Orthorhombic RuCuAl12 from first principles

The starting structure is that of RuAl6 (Cmcm), with 1/2 of the Ru replaced by Cu in one ordered arrangement.

Method
Structure relaxed by PBEsol in our DFT code. Relaxed separately: the machine-learned potential PET-OMat-S and PBE (VASP).

Computing times, on virtual CPUs of a shared Intel Xeon (Granite Rapids) server
Method | k-points | One run
PBEsol (our DFT code) | 4×6×6 | 86 s on 1 CPU
PBE (VASP) | 4×6×6 | not given
r2SCAN (our DFT code) | 4×6×6 | 62 s on 1 CPU
PET-OMat-S | n/a | under 1 s on 1 CPU
One run is the wall time to compute the 14-atom cell from scratch, at fixed geometry with those k-points, plus any analysis of its bands, orbitals and charges, which differs between methods.

The density of states is a broadened average over interpolated bands, and can be 20% or more from the value at the Fermi level itself.

Structure
{"space_group": "Amm2 (No. 38)", "abc_angstrom": [8.818, 7.507, 6.606], "angles": [90, 90, 90], "sites": [["Al", "8f", 0.2503, 0.1827, 0.4987], ["Al", "4c", 0.3467, 0, 0.8542], ["Al", "4c", 0.1505, 0, 0.1446], ["Al", "4e", 0.5, 0.1784, 0.199], ["Al", "4d", 0, 0.3177, 0.2982], ["Cu", "2a", 0, 0, 0.4766], ["Ru", "2b", 0.5, 0, 0.5364]]}

Stability
At 0 K, PBEsol finds it unstable, with imaginary vibration at the zone centre (down to 33i cm⁻¹).

Properties
Property | Method and value
Formation energy (eV/atom) | PBEsol gives −0.135, PET-OMat-S gives −0.148, PBE gives −0.137
Volume per atom (Å³) | PBEsol gives 15.62, PET-OMat-S gives 15.98, PBE gives 16.00
Density of states within 0.4 eV of E_F (states/eV per atom) | PBEsol gives 0.42, PBE gives 0.42
Highest phonon at Γ (cm⁻¹) | PBEsol gives 424, PET-OMat-S gives 415

It has no band gap in PBEsol.